Computed properties of Cu6GaAlF12 (R-3m)

Cu6GaAlF12 was modelled from Ag6GaAlF12 (R-3m; itself made from Ag3AlF6 by substitution) by replacing Ag by Cu.

VASP relaxed the cell in PBEsol, with PBE PAW potentials (F, Al, Cu, Ga_d), a 520 eV cutoff, Gaussian smearing of 0.1 eV. A copy was also relaxed with the machine-learned potential PET-MAD-S 1.6.

Computing times, on virtual CPUs of a shared server
Method | k-points | One run
PBEsol (VASP) | 7×7×7 | 4.5 min on 16 CPUs
PET-MAD-S 1.6 | n/a | under 1 s on 1 CPU
One run is the wall time to compute the 20-atom cell from scratch, at fixed geometry with those k-points, plus any analysis of its bands, orbitals and charges, which differs between methods.

An atom moved by 2.1 Å as the cell relaxed, so its bonds may not be those that it was built with. A machine-learned potential finds that this structure, once disturbed, distorts and gains at least 93 meV per atom. The density of states is a broadened average over interpolated bands, and can be 20% or more from the value at the Fermi level itself. The orbitals' densities at the program's own Fermi level add up to more than the PBEsol density of states. Two such values in three are over 10% too low, and some by half.

Property | PBEsol | PET-MAD-S 1.6
Formation energy (eV/atom) | −1.625 | −1.894
Volume per atom (Å³) | 13.81 | 13.70
Density of states within 0.4 eV of E_F (states/eV per atom) | 0.25 | n/a

It has no band gap in PBEsol.

At 0 K, PET-MAD-S 1.6 finds it unstable, with imaginary vibration at the zone centre (down to 104i cm⁻¹).

The crystal is trigonal, R-3m (No. 166, hexagonal axes), with a = 5.929 Å, c = 27.213 Å. Its sites are F 18h (0.0464, 0.5232, 0.1224), 18h (0.2884, 0.1442, 0.0386); Al 3a (0, 0, 0); Ga 3b (0, 0, 1/2); Cu 6c (0, 0, 0.3929), 6c (0, 0, 0.2110), 6c (0, 0, 0.3039).